Relaxed structures: HgPb4Se4Te

In HgPb4Se4Te, a fraction x of the Hg atoms was replaced by Zn. Every composition used one cell of 20 atoms with 2 of these sites, and the atoms and the lattice relaxed.

ZnHgPb8Se8Te2 (Amm2), unstable to distortion according to a learned potential, relaxed in PBEsol (Quantum ESPRESSO):
{"group": "Amm2", "cell": {"a": 6.134, "b": 6.134, "c": 29.929}, "sites": [["Hg", "2b", 0.5, 0, 0.4971], ["Pb", "2a", 0, 0, 0.2011], ["Pb", "2a", 0, 0, 0.4049], ["Pb", "2a", 0, 0, 0.5961], ["Pb", "2a", 0, 0, 0.8007], ["Pb", "2b", 0.5, 0, 0.097], ["Pb", "2b", 0.5, 0, 0.3014], ["Pb", "2b", 0.5, 0, 0.7031], ["Pb", "2b", 0.5, 0, 0.9055], ["Se", "2a", 0, 0, 0.2991], ["Se", "2a", 0, 0, 0.4994], ["Se", "2a", 0, 0, 0.7022], ["Se", "2a", 0, 0, 0.912], ["Se", "2b", 0.5, 0, 0], ["Se", "2b", 0.5, 0, 0.2009], ["Se", "2b", 0.5, 0, 0.4044], ["Se", "2b", 0.5, 0, 0.802], ["Te", "2a", 0, 0, 0.0837], ["Te", "2b", 0.5, 0, 0.5949], ["Zn", "2a", 0, 0, 0.9945]]}
